Relaxed structures: PbMg2SeTe2

A uniaxial stress strained PbMg2SeTe2 along [010]. Positive strain is tensile. Indices refer to the conventional cell of the ordered crystal (Imm2). The atoms and the rest of the lattice relaxed, so that the only stress is the imposed one.

PbMg2SeTe2 (Imm2), unstable to distortion according to a learned potential, relaxed in SCAN (VASP):
{"group": "Imm2", "cell": {"a": 4.485, "b": 4.709, "c": 19.93}, "sites": [["Mg", "2b", 0, 0.5, 0.3333], ["Mg", "2b", 0, 0.5, 0.6744], ["Pb", "2b", 0, 0.5, 0.9892], ["Se", "2a", 0, 0, 0.8997], ["Te", "2a", 0, 0, 0.2562], ["Te", "2a", 0, 0, 0.5972]]}

PbMg2SeTe2 (Imm2), unstable to distortion according to a learned potential, relaxed in BLYP+D3 (SIESTA):
{"group": "Imm2", "cell": {"a": 4.548, "b": 4.802, "c": 19.442}, "sites": [["Mg", "2a", 0, 0, 0.3318], ["Mg", "2a", 0, 0, 0.6756], ["Pb", "2a", 0, 0, 0.9879], ["Se", "2b", 0, 0.5, 0.8968], ["Te", "2b", 0, 0.5, 0.2575], ["Te", "2b", 0, 0.5, 0.6004]]}

PbMg2SeTe2 (Imm2), -1% uniaxial strain along [010], relaxed in r2SCAN (VASP):
{"group": "Imm2", "cell": {"a": 4.498, "b": 4.669, "c": 20.165}, "sites": [["Mg", "2a", 0, 0, 0.3331], ["Mg", "2a", 0, 0, 0.6749], ["Pb", "2a", 0, 0, 0.9898], ["Se", "2b", 0, 0.5, 0.8991], ["Te", "2b", 0, 0.5, 0.2558], ["Te", "2b", 0, 0.5, 0.5972]]}

PbMg2SeTe2 (Imm2), -1% uniaxial strain along [010], relaxed in PBEsol (VASP):
{"group": "Imm2", "cell": {"a": 4.483, "b": 4.668, "c": 19.946}, "sites": [["Mg", "2a", 0, 0, 0.3334], ["Mg", "2a", 0, 0, 0.6743], ["Pb", "2a", 0, 0, 0.9896], ["Se", "2b", 0, 0.5, 0.9002], ["Te", "2b", 0, 0.5, 0.256], ["Te", "2b", 0, 0.5, 0.5965]]}

PbMg2SeTe2 (Imm2), -1% uniaxial strain along [010], relaxed in SCAN (VASP):
{"group": "Imm2", "cell": {"a": 4.486, "b": 4.662, "c": 20.089}, "sites": [["Mg", "2b", 0, 0.5, 0.3335], ["Mg", "2b", 0, 0.5, 0.6747], ["Pb", "2b", 0, 0.5, 0.9897], ["Se", "2a", 0, 0, 0.8994], ["Te", "2a", 0, 0, 0.2558], ["Te", "2a", 0, 0, 0.5969]]}

PbMg2SeTe2 (Imm2), -1% uniaxial strain along [010], relaxed in BLYP+D3 (SIESTA):
{"group": "Imm2", "cell": {"a": 4.545, "b": 4.755, "c": 19.636}, "sites": [["Mg", "2a", 0, 0, 0.3321], ["Mg", "2a", 0, 0, 0.6759], ["Pb", "2a", 0, 0, 0.9884], ["Se", "2b", 0, 0.5, 0.8967], ["Te", "2b", 0, 0.5, 0.2571], ["Te", "2b", 0, 0.5, 0.5999]]}

PbMg2SeTe2 (Imm2), +1% uniaxial strain along [010], relaxed in r2SCAN (VASP):
{"group": "Imm2", "cell": {"a": 4.497, "b": 4.763, "c": 19.844}, "sites": [["Mg", "2a", 0, 0, 0.3327], ["Mg", "2a", 0, 0, 0.6744], ["Pb", "2a", 0, 0, 0.9888], ["Se", "2b", 0, 0.5, 0.8995], ["Te", "2b", 0, 0.5, 0.2566], ["Te", "2b", 0, 0.5, 0.5979]]}

PbMg2SeTe2 (Imm2), +1% uniaxial strain along [010], relaxed in PBEsol (VASP):
{"group": "Imm2", "cell": {"a": 4.482, "b": 4.763, "c": 19.609}, "sites": [["Mg", "2b", 0, 0.5, 0.3329], ["Mg", "2b", 0, 0.5, 0.6738], ["Pb", "2b", 0, 0.5, 0.9886], ["Se", "2a", 0, 0, 0.9007], ["Te", "2a", 0, 0, 0.2568], ["Te", "2a", 0, 0, 0.5973]]}

PbMg2SeTe2 (Imm2), +1% uniaxial strain along [010], relaxed in SCAN (VASP):
{"group": "Imm2", "cell": {"a": 4.485, "b": 4.756, "c": 19.765}, "sites": [["Mg", "2b", 0, 0.5, 0.3331], ["Mg", "2b", 0, 0.5, 0.6742], ["Pb", "2b", 0, 0.5, 0.9887], ["Se", "2a", 0, 0, 0.8999], ["Te", "2a", 0, 0, 0.2566], ["Te", "2a", 0, 0, 0.5975]]}

PbMg2SeTe2 (Imm2), +1% uniaxial strain along [010], relaxed in BLYP+D3 (SIESTA):
{"group": "Imm2", "cell": {"a": 4.555, "b": 4.851, "c": 19.21}, "sites": [["Mg", "2a", 0, 0, 0.3315], ["Mg", "2a", 0, 0, 0.6755], ["Pb", "2a", 0, 0, 0.9872], ["Se", "2b", 0, 0.5, 0.8969], ["Te", "2b", 0, 0.5, 0.258], ["Te", "2b", 0, 0.5, 0.6009]]}

PbMg2SeTe2 (Imm2), +2% uniaxial strain along [010], relaxed in r2SCAN (VASP):
{"group": "Imm2", "cell": {"a": 4.498, "b": 4.81, "c": 19.674}, "sites": [["Mg", "2a", 0, 0, 0.3326], ["Mg", "2a", 0, 0, 0.6742], ["Pb", "2a", 0, 0, 0.9883], ["Se", "2b", 0, 0.5, 0.8997], ["Te", "2b", 0, 0.5, 0.257], ["Te", "2b", 0, 0.5, 0.5982]]}

PbMg2SeTe2 (Imm2), +2% uniaxial strain along [010], relaxed in PBEsol (VASP):
{"group": "Imm2", "cell": {"a": 4.482, "b": 4.81, "c": 19.429}, "sites": [["Mg", "2a", 0, 0, 0.3327], ["Mg", "2a", 0, 0, 0.6735], ["Pb", "2a", 0, 0, 0.988], ["Se", "2b", 0, 0.5, 0.9009], ["Te", "2b", 0, 0.5, 0.2573], ["Te", "2b", 0, 0.5, 0.5977]]}

PbMg2SeTe2 (Imm2), +2% uniaxial strain along [010], relaxed in SCAN (VASP):
{"group": "Imm2", "cell": {"a": 4.485, "b": 4.804, "c": 19.593}, "sites": [["Mg", "2a", 0, 0, 0.3329], ["Mg", "2a", 0, 0, 0.674], ["Pb", "2a", 0, 0, 0.9881], ["Se", "2b", 0, 0.5, 0.9001], ["Te", "2b", 0, 0.5, 0.2571], ["Te", "2b", 0, 0.5, 0.5979]]}

PbMg2SeTe2 (Imm2), +2% uniaxial strain along [010], relaxed in BLYP+D3 (SIESTA):
{"group": "Imm2", "cell": {"a": 4.562, "b": 4.899, "c": 18.98}, "sites": [["Mg", "2b", 0, 0.5, 0.3312], ["Mg", "2b", 0, 0.5, 0.6753], ["Pb", "2b", 0, 0.5, 0.9866], ["Se", "2a", 0, 0, 0.897], ["Te", "2a", 0, 0, 0.2585], ["Te", "2a", 0, 0, 0.6015]]}

PbMg2SeTe2 (Imm2), +2% uniaxial strain along [010], other dimensions held, relaxed in r2SCAN (VASP):
{"group": "Imm2", "cell": {"a": 4.498, "b": 4.81, "c": 20.01}, "sites": [["Mg", "2b", 0, 0.5, 0.3326], ["Mg", "2b", 0, 0.5, 0.6741], ["Pb", "2b", 0, 0.5, 0.9887], ["Se", "2a", 0, 0, 0.9], ["Te", "2a", 0, 0, 0.2567], ["Te", "2a", 0, 0, 0.5978]]}

PbMg2SeTe2 (Imm2), +2% uniaxial strain along [010], other dimensions held, relaxed in PBEsol (VASP):
{"group": "Imm2", "cell": {"a": 4.482, "b": 4.81, "c": 19.782}, "sites": [["Mg", "2a", 0, 0, 0.3328], ["Mg", "2a", 0, 0, 0.6735], ["Pb", "2a", 0, 0, 0.9884], ["Se", "2b", 0, 0.5, 0.9012], ["Te", "2b", 0, 0.5, 0.2569], ["Te", "2b", 0, 0.5, 0.5972]]}

PbMg2SeTe2 (Imm2), +2% uniaxial strain along [010], other dimensions held, relaxed in SCAN (VASP):
{"group": "Imm2", "cell": {"a": 4.485, "b": 4.804, "c": 19.929}, "sites": [["Mg", "2b", 0, 0.5, 0.333], ["Mg", "2b", 0, 0.5, 0.6739], ["Pb", "2b", 0, 0.5, 0.9886], ["Se", "2a", 0, 0, 0.9003], ["Te", "2a", 0, 0, 0.2567], ["Te", "2a", 0, 0, 0.5975]]}

PbMg2SeTe2 (Imm2), +2% uniaxial strain along [010], other dimensions held, relaxed in BLYP+D3 (SIESTA):
{"group": "Imm2", "cell": {"a": 4.549, "b": 4.899, "c": 19.428}, "sites": [["Mg", "2b", 0, 0.5, 0.3315], ["Mg", "2b", 0, 0.5, 0.675], ["Pb", "2b", 0, 0.5, 0.9869], ["Se", "2a", 0, 0, 0.898], ["Te", "2a", 0, 0, 0.2582], ["Te", "2a", 0, 0, 0.6004]]}
